Relaxed structures: Cs2Tl3Cl5

Films of Cs2Tl3Cl5 with (100) faces were cut to different thicknesses. Each has the bulk's composition, and bare surfaces. Indices refer to the conventional cell of the ordered crystal (C2/m). The in-plane lattice was held at the bulk's, and all atoms relaxed.

The (100) surface of Cs2Tl3Cl5 (C2/m), 6.7 Å film, relaxed in HSE06:
10
Lattice="4.6839 0 0 0 12.0844 0 0 0 18.4555" pbc="T T F"
Cl 2.342 5.633 6.4
Tl 0 4.002 6.899
Cs 2.342 11.353 7.612
Cl 0 9.284 8.708
Cl 0 1.072 9.228
Tl 2.342 7.114 9.228
Cl 0 4.944 9.747
Cs 2.342 2.875 10.843
Tl 0 10.227 11.556
Cl 2.342 8.595 12.055

The (100) surface of Cs2Tl3Cl5 (C2/m), 6.7 Å film, relaxed in PBEsol:
10
Lattice="4.5544 0 0 0 11.7449 0 0 0 18.4555" pbc="T T F"
Cl 2.277 5.429 6.489
Tl 0 3.792 7.04
Cs 2.277 11.071 7.551
Cl 0 9.024 8.654
Cl 0 1.042 9.228
Tl 2.277 6.914 9.228
Cl 0 4.805 9.802
Cs 2.277 2.758 10.904
Tl 0 10.037 11.416
Cl 2.277 8.399 11.966

The (100) surface of Cs2Tl3Cl5 (C2/m), 6.7 Å film, relaxed in r2SCAN:
10
Lattice="4.5887 0 0 0 11.9564 0 0 0 18.4555" pbc="T T F"
Cl 2.294 5.55 6.442
Tl 0 3.87 6.969
Cs 2.294 11.273 7.505
Cl 0 9.204 8.697
Cl 0 1.061 9.228
Tl 2.294 7.039 9.228
Cl 0 4.874 9.759
Cs 2.294 2.805 10.951
Tl 0 10.207 11.486
Cl 2.294 8.528 12.014

The (100) surface of Cs2Tl3Cl5 (C2/m), 13.3 Å film, relaxed in HSE06:
20
Lattice="4.6839 0 0 0 12.0844 0 0 0 25.1142" pbc="T T F"
Cl 2.342 5.337 6.537
Cs 2.342 11.271 7.188
Tl 0 3.762 7.32
Cl 0 9.054 8.041
Cl 0 0.859 8.993
Tl 2.342 6.959 9.057
Cl 0 4.922 10.164
Tl 0 10.328 10.825
Cs 2.342 2.564 11.301
Cl 2.342 8.658 12.007
Cl 0 0.6 13.107
Cs 0 6.695 13.813
Tl 2.342 11.014 14.29
Cl 2.342 4.336 14.95
Tl 0 2.299 16.058
Cl 2.342 8.399 16.121
Cl 2.342 0.205 17.073
Tl 2.342 5.496 17.794
Cs 0 10.071 17.926
Cl 0 3.922 18.577

The (100) surface of Cs2Tl3Cl5 (C2/m), 13.3 Å film, relaxed in PBEsol:
20
Lattice="4.5544 0 0 0 11.7449 0 0 0 25.1142" pbc="T T F"
Cl 2.277 5.278 6.629
Cs 2.277 10.912 7.229
Tl 0 3.665 7.361
Cl 0 8.728 8.097
Cl 0 0.815 9.024
Tl 2.277 6.764 9.166
Cl 0 4.747 10.13
Tl 0 10.013 10.844
Cs 2.277 2.428 11.196
Cl 2.277 8.416 12.079
Cl 0 0.582 13.035
Cs 0 6.571 13.918
Tl 2.277 10.729 14.27
Cl 2.277 4.251 14.985
Tl 0 2.234 15.948
Cl 2.277 8.183 16.091
Cl 2.277 0.27 17.017
Tl 2.277 5.333 17.753
Cs 0 9.831 17.885
Cl 0 3.72 18.486

The (100) surface of Cs2Tl3Cl5 (C2/m), 13.3 Å film, relaxed in r2SCAN:
20
Lattice="4.5887 0 0 0 11.9564 0 0 0 25.1142" pbc="T T F"
Cl 2.294 5.457 6.611
Cs 2.294 11.332 7.169
Tl 0 3.857 7.441
Cl 0 9.039 7.925
Cl 0 0.969 9.094
Tl 2.294 7.076 9.088
Cl 0 5.025 10.234
Tl 0 10.254 10.788
Cs 2.294 2.598 11.357
Cl 2.294 8.634 12.077
Cl 0 0.526 13.037
Cs 0 6.562 13.758
Tl 2.294 10.862 14.326
Cl 2.294 4.135 14.88
Tl 0 2.084 16.026
Cl 2.294 8.191 16.021
Cl 2.294 0.121 17.189
Tl 2.294 5.303 17.673
Cs 0 9.785 17.945
Cl 0 3.703 18.503

The (100) surface of Cs2Tl3Cl5 (C2/m), 20.0 Å film, relaxed in HSE06:
30
Lattice="4.6839 0 0 0 12.0844 0 0 0 31.7728" pbc="T T F"
Cl 2.342 5.449 6.49
Cs 2.342 11.367 7.129
Tl 0 3.877 7.293
Cl 0 9.138 7.945
Cl 0 0.961 8.934
Tl 2.342 7.076 8.981
Cl 0 5.012 10.137
Tl 0 10.433 10.763
Cs 2.342 2.578 11.28
Cl 2.342 8.792 11.95
Cl 0 0.524 13.13
Cs 0 6.621 13.523
Tl 2.342 10.887 14.4
Cl 2.342 4.104 14.533
Tl 0 2.144 15.886
Cl 2.342 8.186 15.886
Cl 2.342 0.184 17.24
Tl 2.342 5.485 17.373
Cs 0 9.751 18.25
Cl 0 3.764 18.643
Cl 2.342 7.581 19.823
Cs 2.342 1.71 20.493
Tl 0 5.939 21.01
Cl 0 11.361 21.636
Cl 0 3.327 22.838
Tl 2.342 9.297 22.792
Cl 0 7.234 23.828
Tl 0 0.411 24.48
Cs 2.342 5.005 24.644
Cl 2.342 10.923 25.282

The (100) surface of Cs2Tl3Cl5 (C2/m), 20.0 Å film, relaxed in PBEsol:
30
Lattice="4.5544 0 0 0 11.7449 0 0 0 31.7728" pbc="T T F"
Cl 2.277 5.369 6.678
Cs 2.277 11.109 7.302
Tl 0 3.803 7.515
Cl 0 8.886 8.084
Cl 0 0.971 9.137
Tl 2.277 6.93 9.164
Cl 0 4.929 10.284
Tl 0 10.133 10.872
Cs 2.277 2.52 11.368
Cl 2.277 8.535 12.072
Cl 0 0.532 13.165
Cs 0 6.432 13.62
Tl 2.277 10.62 14.424
Cl 2.277 3.948 14.556
Tl 0 2.084 15.886
Cl 2.277 7.956 15.886
Cl 2.277 0.219 17.217
Tl 2.277 5.293 17.349
Cs 0 9.48 18.153
Cl 0 3.635 18.608
Cl 2.277 7.377 19.701
Cs 2.277 1.647 20.405
Tl 0 5.78 20.901
Cl 0 10.983 21.489
Cl 0 3.197 22.636
Tl 2.277 8.983 22.609
Cl 0 7.026 23.689
Tl 0 0.365 24.258
Cs 2.277 4.803 24.471
Cl 2.277 10.543 25.094

The (100) surface of Cs2Tl3Cl5 (C2/m), 20.0 Å film, relaxed in r2SCAN:
30
Lattice="4.5887 0 0 0 11.9564 0 0 0 31.7728" pbc="T T F"
Cl 2.294 5.502 6.554
Cs 2.294 11.299 7.112
Tl 0 3.874 7.341
Cl 0 9.034 7.937
Cl 0 0.98 8.997
Tl 2.294 7.064 9.063
Cl 0 4.994 10.146
Tl 0 10.321 10.769
Cs 2.294 2.545 11.273
Cl 2.294 8.719 12.032
Cl 0 0.526 13.112
Cs 0 6.538 13.565
Tl 2.294 10.809 14.419
Cl 2.294 4.004 14.506
Tl 0 2.121 15.886
Cl 2.294 8.099 15.886
Cl 2.294 0.238 17.266
Tl 2.294 5.39 17.354
Cs 0 9.661 18.207
Cl 0 3.717 18.661
Cl 2.294 7.479 19.741
Cs 2.294 1.697 20.5
Tl 0 5.878 21.003
Cl 0 11.205 21.627
Tl 2.294 9.135 22.709
Cl 0 3.262 22.776
Cl 0 7.165 23.835
Tl 0 0.369 24.432
Cs 2.294 4.9 24.661
Cl 2.294 10.697 25.219
